Relaxed structures: Ti2NbAl5

In Ti2NbAl5, every Nb atom was replaced by Mo or Ta. Each began in the structure of Ti2NbAl5, and the atoms and the lattice relaxed within its symmetry.

Ti2NbAl5 (Pmmm), relaxed in PBEsol (VASP):
{"group": "Pmmm", "cell": {"a": 3.864, "b": 4.015, "c": 8.126}, "sites": [["Al", "1a", 0, 0, 0], ["Al", "1c", 0, 0, 0.5], ["Al", "1h", 0.5, 0.5, 0.5], ["Al", "2s", 0.5, 0, 0.244], ["Nb", "1f", 0.5, 0.5, 0], ["Ti", "2r", 0, 0.5, 0.2666]]}

Ti2NbAl5 (Pmmm), relaxed in LDA (Quantum ESPRESSO):
{"group": "Pmmm", "cell": {"a": 3.823, "b": 3.978, "c": 8.068}, "sites": [["Al", "1a", 0, 0, 0], ["Al", "1c", 0, 0, 0.5], ["Al", "1h", 0.5, 0.5, 0.5], ["Al", "2s", 0.5, 0, 0.2444], ["Nb", "1f", 0.5, 0.5, 0], ["Ti", "2r", 0, 0.5, 0.2672]]}

Ti2NbAl5 (Pmmm), relaxed in r2SCAN+rVV10 (VASP):
{"group": "Pmmm", "cell": {"a": 3.877, "b": 4.027, "c": 8.141}, "sites": [["Al", "1a", 0, 0, 0], ["Al", "1c", 0, 0, 0.5], ["Al", "1h", 0.5, 0.5, 0.5], ["Al", "2s", 0.5, 0, 0.2453], ["Nb", "1f", 0.5, 0.5, 0], ["Ti", "2r", 0, 0.5, 0.2674]]}

Ti2NbAl5 (Pmmm), relaxed in MS-B86bl (VASP):
{"group": "Pmmm", "cell": {"a": 3.901, "b": 4.054, "c": 8.179}, "sites": [["Al", "1a", 0, 0, 0], ["Al", "1c", 0, 0, 0.5], ["Al", "1h", 0.5, 0.5, 0.5], ["Al", "2s", 0.5, 0, 0.2437], ["Nb", "1f", 0.5, 0.5, 0], ["Ti", "2r", 0, 0.5, 0.2656]]}

Ti2MoAl5 (Pmmm), relaxed in PBEsol (VASP):
{"group": "Pmmm", "cell": {"a": 3.785, "b": 4.03, "c": 8.048}, "sites": [["Al", "1a", 0, 0, 0], ["Al", "1c", 0, 0, 0.5], ["Al", "1h", 0.5, 0.5, 0.5], ["Al", "2s", 0.5, 0, 0.2388], ["Mo", "1f", 0.5, 0.5, 0], ["Ti", "2r", 0, 0.5, 0.2606]]}

Ti2MoAl5 (Pmmm), relaxed in LDA (Quantum ESPRESSO):
{"group": "Pmmm", "cell": {"a": 3.75, "b": 3.992, "c": 7.974}, "sites": [["Al", "1a", 0, 0, 0], ["Al", "1c", 0, 0, 0.5], ["Al", "1h", 0.5, 0.5, 0.5], ["Al", "2s", 0.5, 0, 0.2391], ["Mo", "1f", 0.5, 0.5, 0], ["Ti", "2r", 0, 0.5, 0.2611]]}

Ti2MoAl5 (Pmmm), relaxed in MS-B86bl (VASP):
{"group": "Pmmm", "cell": {"a": 3.818, "b": 4.075, "c": 8.098}, "sites": [["Al", "1a", 0, 0, 0], ["Al", "1c", 0, 0, 0.5], ["Al", "1h", 0.5, 0.5, 0.5], ["Al", "2s", 0.5, 0, 0.2379], ["Mo", "1f", 0.5, 0.5, 0], ["Ti", "2r", 0, 0.5, 0.2596]]}

Ti2TaAl5 (Pmmm), relaxed in PBEsol (VASP):
{"group": "Pmmm", "cell": {"a": 3.86, "b": 4.024, "c": 8.107}, "sites": [["Al", "1a", 0, 0, 0], ["Al", "1c", 0, 0, 0.5], ["Al", "1h", 0.5, 0.5, 0.5], ["Al", "2s", 0.5, 0, 0.2431], ["Ta", "1f", 0.5, 0.5, 0], ["Ti", "2r", 0, 0.5, 0.2653]]}

Ti2TaAl5 (Pmmm), relaxed in LDA (Quantum ESPRESSO):
{"group": "Pmmm", "cell": {"a": 3.819, "b": 3.985, "c": 8.042}, "sites": [["Al", "1a", 0, 0, 0], ["Al", "1c", 0, 0, 0.5], ["Al", "1h", 0.5, 0.5, 0.5], ["Al", "2s", 0.5, 0, 0.2433], ["Ta", "1f", 0.5, 0.5, 0], ["Ti", "2r", 0, 0.5, 0.2658]]}

Ti2TaAl5 (Pmmm), relaxed in r2SCAN+rVV10 (VASP):
{"group": "Pmmm", "cell": {"a": 3.869, "b": 4.032, "c": 8.112}, "sites": [["Al", "1a", 0, 0, 0], ["Al", "1c", 0, 0, 0.5], ["Al", "1h", 0.5, 0.5, 0.5], ["Al", "2s", 0.5, 0, 0.2438], ["Ta", "1f", 0.5, 0.5, 0], ["Ti", "2r", 0, 0.5, 0.2658]]}

Ti2TaAl5 (Pmmm), relaxed in MS-B86bl (VASP):
{"group": "Pmmm", "cell": {"a": 3.893, "b": 4.061, "c": 8.16}, "sites": [["Al", "1a", 0, 0, 0], ["Al", "1c", 0, 0, 0.5], ["Al", "1h", 0.5, 0.5, 0.5], ["Al", "2s", 0.5, 0, 0.2422], ["Ta", "1f", 0.5, 0.5, 0], ["Ti", "2r", 0, 0.5, 0.2638]]}
